Relaxed structures: RbLuOS

In RbLuOS, one S atom in 7 was replaced by Cl or I. All runs used one cell of 28 atoms, in which the atoms and the lattice relaxed.

Cl substituting for S in RbLuOS (R3m), 1 in 7, relaxed in PBE:
{"group": "R3", "cell": {"a": 9.733, "c": 21.917}, "sites": [["Cl", "3a", 0, 0, 0.9129], ["Lu", "3a", 0, 0, 0.6532], ["Lu", "9b", 0.0438, 0.8083, 0.32], ["Lu", "9b", 0.1349, 0.4187, 0.6578], ["O", "3a", 0, 0, 0.3643], ["O", "9b", 0.047, 0.8117, 0.0312], ["O", "9b", 0.1408, 0.4294, 0.3662], ["Rb", "3a", 0, 0, 0.1387], ["Rb", "9b", 0.0458, 0.8068, 0.8029], ["Rb", "9b", 0.1457, 0.4299, 0.1388], ["S", "9b", 0.0509, 0.8094, 0.5803], ["S", "9b", 0.1404, 0.425, 0.9131]]}

I substituting for S in RbLuOS (R3m), 1 in 7, relaxed in PBE (doubtful):
{"group": "R3", "cell": {"a": 9.802, "c": 22.237}, "sites": [["I", "3a", 0, 0, 0.9013], ["Lu", "3a", 0, 0, 0.6541], ["Lu", "9b", 0.0415, 0.8083, 0.3202], ["Lu", "9b", 0.1298, 0.4146, 0.6592], ["O", "3a", 0, 0, 0.364], ["O", "9b", 0.0488, 0.8129, 0.0307], ["O", "9b", 0.1417, 0.4286, 0.3667], ["Rb", "3a", 0, 0, 0.1411], ["Rb", "9b", 0.0472, 0.7887, 0.7964], ["Rb", "9b", 0.1401, 0.4324, 0.1426], ["S", "9b", 0.0488, 0.8091, 0.5827], ["S", "9b", 0.1404, 0.4271, 0.9146]]}
